Relaxed structures: CHBr3

In CHBr3 at 3 GPa, every Br atom was replaced by F, Cl or I. Each began in the structure of CHBr3, and the atoms and the lattice relaxed at 3 GPa within its symmetry.

CHBr3 (P63), at 3 GPa, relaxed in LDA (VASP):
{"group": "P6_3", "cell": {"a": 5.845, "c": 6.217}, "sites": [["Br", "6c", 0.0371, 0.7011, 0.4927], ["C", "2b", "1/3", "2/3", 0.578], ["H", "2b", "1/3", "2/3", 0.7549]]}

CHBr3 (P63), at 3 GPa, relaxed in optPBE-vdW (VASP):
{"group": "P6_3", "cell": {"a": 6.075, "c": 6.502}, "sites": [["Br", "6c", 0.0422, 0.6982, 0.4951], ["C", "2b", "1/3", "2/3", 0.5792], ["H", "2b", "1/3", "2/3", 0.7466]]}

CHF3 (P63), at 3 GPa, relaxed in HSE06+D3 (VASP):
{"group": "P6_3", "cell": {"a": 4.915, "c": 4.794}, "sites": [["C", "2b", "1/3", "2/3", 0.5778], ["F", "6c", 0.1399, 0.7611, 0.4766], ["H", "2b", "1/3", "2/3", 0.8034]]}

CHF3 (P63), at 3 GPa, relaxed in rVV10 (our DFT code):
{"group": "P6_3", "cell": {"a": 4.895, "c": 4.712}, "sites": [["C", "2b", "1/3", "2/3", 0.5789], ["F", "6c", 0.1369, 0.7639, 0.4741], ["H", "2b", "1/3", "2/3", 0.8098]]}

CHF3 (P63), at 3 GPa, relaxed in r2SCAN+D3(BJ) (our DFT code):
{"group": "P6_3", "cell": {"a": 4.922, "c": 4.572}, "sites": [["C", "2b", "1/3", "2/3", 0.5787], ["F", "6c", 0.1577, 0.7816, 0.4722], ["H", "2b", "1/3", "2/3", 0.8158]]}

CHF3 (P63), at 3 GPa, relaxed in LDA (VASP):
{"group": "P6_3", "cell": {"a": 4.765, "c": 4.505}, "sites": [["C", "2b", "1/3", "2/3", 0.5789], ["F", "6c", 0.1377, 0.7691, 0.4698], ["H", "2b", "1/3", "2/3", 0.8226]]}

CHF3 (P63), at 3 GPa, relaxed in optPBE-vdW (VASP):
{"group": "P6_3", "cell": {"a": 4.935, "c": 4.716}, "sites": [["C", "2b", "1/3", "2/3", 0.5793], ["F", "6c", 0.1391, 0.7646, 0.4739], ["H", "2b", "1/3", "2/3", 0.8098]]}

CHCl3 (P63), at 3 GPa, relaxed in HSE06+D3 (VASP):
{"group": "P6_3", "cell": {"a": 5.713, "c": 6.202}, "sites": [["C", "2b", "1/3", "2/3", 0.5777], ["Cl", "6c", 0.0623, 0.704, 0.4937], ["H", "2b", "1/3", "2/3", 0.7522]]}

CHCl3 (P63), at 3 GPa, relaxed in rVV10 (our DFT code):
{"group": "P6_3", "cell": {"a": 5.672, "c": 6.076}, "sites": [["C", "2b", "1/3", "2/3", 0.5783], ["Cl", "6c", 0.0536, 0.703, 0.4918], ["H", "2b", "1/3", "2/3", 0.7573]]}

CHCl3 (P63), at 3 GPa, relaxed in r2SCAN+D3(BJ) (our DFT code):
{"group": "P6_3", "cell": {"a": 5.665, "c": 6.089}, "sites": [["C", "2b", "1/3", "2/3", 0.5781], ["Cl", "6c", 0.0545, 0.6997, 0.4925], ["H", "2b", "1/3", "2/3", 0.7555]]}

CHCl3 (P63), at 3 GPa, relaxed in LDA (VASP):
{"group": "P6_3", "cell": {"a": 5.523, "c": 5.899}, "sites": [["C", "2b", "1/3", "2/3", 0.577], ["Cl", "6c", 0.0508, 0.7034, 0.4902], ["H", "2b", "1/3", "2/3", 0.7634]]}

CHCl3 (P63), at 3 GPa, relaxed in optPBE-vdW (VASP):
{"group": "P6_3", "cell": {"a": 5.732, "c": 6.153}, "sites": [["C", "2b", "1/3", "2/3", 0.5782], ["Cl", "6c", 0.0566, 0.7016, 0.4926], ["H", "2b", "1/3", "2/3", 0.7549]]}

CHI3 (P63), at 3 GPa, relaxed in HSE06+D3 (VASP):
{"group": "P6_3", "cell": {"a": 6.47, "c": 6.913}, "sites": [["C", "2b", "1/3", "2/3", 0.578], ["H", "2b", "1/3", "2/3", 0.7352], ["I", "6c", 0.0349, 0.6993, 0.4993]]}

CHI3 (P63), at 3 GPa, relaxed in rVV10 (our DFT code):
{"group": "P6_3", "cell": {"a": 6.494, "c": 6.826}, "sites": [["C", "2b", "1/3", "2/3", 0.5778], ["H", "2b", "1/3", "2/3", 0.7378], ["I", "6c", 0.0242, 0.6926, 0.4985]]}

CHI3 (P63), at 3 GPa, relaxed in r2SCAN+D3(BJ) (our DFT code):
{"group": "P6_3", "cell": {"a": 6.473, "c": 6.83}, "sites": [["C", "2b", "1/3", "2/3", 0.5779], ["H", "2b", "1/3", "2/3", 0.7368], ["I", "6c", 0.0276, 0.6918, 0.4988]]}

CHI3 (P63), at 3 GPa, relaxed in LDA (VASP):
{"group": "P6_3", "cell": {"a": 6.303, "c": 6.622}, "sites": [["C", "2b", "1/3", "2/3", 0.5767], ["H", "2b", "1/3", "2/3", 0.7434], ["I", "6c", 0.0214, 0.6936, 0.497]]}

CHI3 (P63), at 3 GPa, relaxed in optPBE-vdW (VASP):
{"group": "P6_3", "cell": {"a": 6.543, "c": 6.923}, "sites": [["C", "2b", "1/3", "2/3", 0.5782], ["H", "2b", "1/3", "2/3", 0.736], ["I", "6c", 0.0284, 0.6943, 0.4989]]}
